Relaxed structures: BaAg2SiSTe3

In BaAg2SiSTe3, one S atom in 4 was replaced by O, P or Sb. All runs used one cell of 32 atoms, in which the atoms and the lattice relaxed.

BaAg2SiSTe3 (P1), relaxed in PBEsol:
32
Lattice="-7.3187 6.8252 0.1241 0.252 -0.3654 10.2336 9.108 3.5071 4.9729" pbc="T T T"
Ba -4.18 5.974 2.359
Si -1.023 3.061 2.559
Te -0.08 0.714 2.745
S 3.186 3.204 2.734
S -3.134 3.065 2.837
Te 6.356 4.479 4.357
Te 0.035 4.341 4.46
Ag 2.679 3.309 5.204
Ag 1.681 10.273 5.225
Te 2.513 7.516 5.484
Te -3.808 7.378 5.587
Ag 4.454 5.534 5.995
Ag -1.866 5.395 6.098
Ba 5.926 2.518 7.311
Ba -0.394 2.379 7.414
Si 1.764 6.43 7.635
Si -4.557 6.291 7.738
Te 2.707 4.083 7.821
Te -3.614 3.944 7.924
S -0.347 6.434 7.913
S -6.668 6.295 8.016
Te 2.823 7.709 9.536
Te -3.498 7.57 9.639
Ag 5.466 6.678 10.28
Ag -0.855 6.539 10.383
Te 6.298 3.921 10.538
Te -0.022 3.782 10.641
Ag 1.919 1.8 11.152
Ag 0.921 8.764 11.174
Ba 2.393 5.747 12.49
Si 5.549 2.835 12.689
Te -0.826 7.313 13

O substituting for S in BaAg2SiSTe3 (P1), 1 in 4, relaxed in PBEsol:
32
Lattice="-7.1931 6.8166 0.1123 0.264 -0.3621 10.1006 9.0766 3.6301 4.9244" pbc="T T T"
Ba -4.078 5.874 2.233
Si -0.933 3.059 2.519
Te 0.013 0.714 2.759
S -3.04 3.031 2.812
Te 6.352 4.61 4.331
Te 0.165 4.378 4.364
Ag 2.764 3.325 5.057
Ag 1.648 10.207 5.208
Te 2.505 7.536 5.34
Te -3.674 7.432 5.429
Ag -1.757 5.438 5.994
Ag 4.458 5.606 5.973
Ba -0.401 2.448 7.275
Ba 5.941 2.63 7.25
Si 1.81 6.501 7.537
Si -4.478 6.422 7.615
Te 2.72 4.145 7.722
Te -3.556 4.068 7.823
S -0.298 6.513 7.829
S -6.577 6.419 7.921
Te 2.866 7.796 9.433
Te -3.371 7.664 9.526
Ag 5.525 6.796 10.184
Ag -0.696 6.643 10.308
Te 0.029 3.848 10.482
Te 6.225 4.022 10.467
Ag 1.717 1.683 10.839
Ag 1.016 8.806 11.178
Ba 2.718 5.439 12.239
Si 5.361 2.992 12.621
O 3.783 3.237 12.849
Te -0.856 7.459 12.893

P substituting for S in BaAg2SiSTe3 (P1), 1 in 4, relaxed in PBEsol:
32
Lattice="-7.4859 6.7676 0.105 0.293 -0.3554 10.3115 9.2228 3.36 5.0419" pbc="T T T"
Ba -4.328 6.046 2.459
Si -1.09 3.023 2.585
Te -0.157 0.669 2.728
P 3.158 3.028 2.788
S -3.207 3.079 2.809
Te -0.03 4.208 4.547
Te 6.442 4.225 4.462
Ag 9.161 3.363 5.13
Ag 2.722 3.312 5.158
Te 2.558 7.384 5.559
Te -3.894 7.329 5.666
Ag 4.525 5.435 5.986
Ag -1.943 5.351 6.116
Ba -0.459 2.358 7.544
Ba 5.933 2.474 7.471
Si 1.752 6.319 7.693
Te 2.68 3.963 7.805
Si -4.644 6.218 7.803
Te -3.702 3.863 7.913
S -0.37 6.341 7.933
S -6.764 6.249 8.049
Te 2.856 7.485 9.639
Te -3.613 7.435 9.753
Ag 5.564 6.473 10.326
Ag -0.91 6.465 10.378
Te 6.469 3.757 10.691
Te 0.005 3.717 10.75
Ag 0.961 8.585 11.242
Ag 2.015 1.824 11.307
Ba 2.388 5.598 12.648
Si 5.603 2.679 12.836
Te -0.807 7.128 13.02

Sb substituting for S in BaAg2SiSTe3 (P1), 1 in 4, relaxed in PBEsol:
32
Lattice="-7.6512 6.7776 0.1091 0.3302 -0.3183 10.426 9.3526 3.2841 5.1357" pbc="T T T"
Ba -4.453 6.033 2.491
Te -0.172 0.634 2.696
Si -1.118 2.999 2.655
S -3.247 3.044 2.841
Sb 3.094 2.961 2.833
Te 6.591 4.137 4.585
Te -0.067 4.183 4.644
Ag 1.597 9.943 5.287
Ag 2.662 3.272 5.456
Te -3.949 7.328 5.732
Te 2.623 7.286 5.719
Ag 4.607 5.348 6.058
Ag -1.984 5.336 6.2
Ba 6.011 2.471 7.63
Ba -0.426 2.395 7.741
Si -4.729 6.196 7.869
Si 1.756 6.274 7.856
Te -3.764 3.846 7.953
S -0.376 6.329 8.029
Te 2.722 3.941 8.063
S -6.858 6.206 8.103
Te -3.726 7.4 9.848
Te 2.864 7.463 9.781
Ag 5.565 6.48 10.43
Ag -0.969 6.526 10.451
Te 6.691 3.821 10.841
Te 0.015 3.796 10.962
Ag 1.907 1.764 11.18
Ag 0.949 8.632 11.298
Ba 2.317 5.848 12.895
Si 5.895 2.703 12.98
Te -0.846 7.111 13.107
